Relaxed structures: Cu7In3

A uniaxial stress strained Cu7In3 along [010]. Positive strain is tensile. Indices refer to the conventional cell of the ordered crystal (C2). On the hexagonal axes of the simpler crystal in which Cu and In aren't told apart, [010] is of the type <10-10>. The atoms and the rest of the lattice relaxed, so that the only stress is the imposed one.

Cu7In3 (C2), -2% uniaxial strain along [010], relaxed in PBE (Quantum ESPRESSO) (doubtful):
{"group": "C2", "cell": {"a": 9.408, "b": 4.703, "c": 7.349, "beta": 113.38}, "sites": [["Cu", "2b", 0, 0.7608, 0.5], ["Cu", "4c", 0.0889, 0.9491, 0.209], ["Cu", "4c", 0.2024, 0.765, 0.8884], ["Cu", "4c", 0.2069, 0.4099, 0.41], ["In", "2a", 0, 0.463, 0], ["In", "4c", 0.1213, 0.264, 0.7053]]}

Cu7In3 (C2), -1% uniaxial strain along [010], relaxed in PBE (Quantum ESPRESSO) (doubtful):
{"group": "C2", "cell": {"a": 9.379, "b": 4.751, "c": 7.33, "beta": 113.53}, "sites": [["Cu", "2b", 0, 0.7591, 0.5], ["Cu", "4c", 0.088, 0.9529, 0.2061], ["Cu", "4c", 0.202, 0.764, 0.8859], ["Cu", "4c", 0.2077, 0.4075, 0.4111], ["In", "2a", 0, 0.4675, 0], ["In", "4c", 0.1219, 0.2622, 0.7063]]}

Cu7In3 (C2), +1% uniaxial strain along [010], relaxed in PBE (Quantum ESPRESSO) (doubtful):
{"group": "C2", "cell": {"a": 9.319, "b": 4.847, "c": 7.299, "beta": 113.81}, "sites": [["Cu", "2b", 0, 0.7553, 0.5], ["Cu", "4c", 0.0868, 0.9592, 0.2028], ["Cu", "4c", 0.2013, 0.7622, 0.881], ["Cu", "4c", 0.209, 0.4041, 0.4135], ["In", "2a", 0, 0.4755, 0], ["In", "4c", 0.1233, 0.259, 0.7082]]}

Cu7In3 (C2), +2% uniaxial strain along [010], relaxed in PBE (Quantum ESPRESSO) (doubtful):
{"group": "C2", "cell": {"a": 9.277, "b": 4.895, "c": 7.278, "beta": 113.96}, "sites": [["Cu", "2b", 0, 0.7525, 0.5], ["Cu", "4c", 0.0863, 0.9621, 0.2013], ["Cu", "4c", 0.201, 0.7614, 0.8789], ["Cu", "4c", 0.2094, 0.4034, 0.4145], ["In", "2a", 0, 0.4793, 0], ["In", "4c", 0.1239, 0.2572, 0.7093]]}

Cu7In3 (C2), +2% uniaxial strain along [010], other dimensions held, relaxed in PBE (Quantum ESPRESSO) (doubtful):
{"group": "C2", "cell": {"a": 9.346, "b": 4.895, "c": 7.308, "beta": 113.67}, "sites": [["Cu", "2b", 0, 0.7537, 0.5], ["Cu", "4c", 0.0865, 0.9616, 0.2021], ["Cu", "4c", 0.201, 0.7623, 0.8791], ["Cu", "4c", 0.21, 0.4017, 0.4144], ["In", "2a", 0, 0.4785, 0], ["In", "4c", 0.124, 0.2582, 0.7088]]}
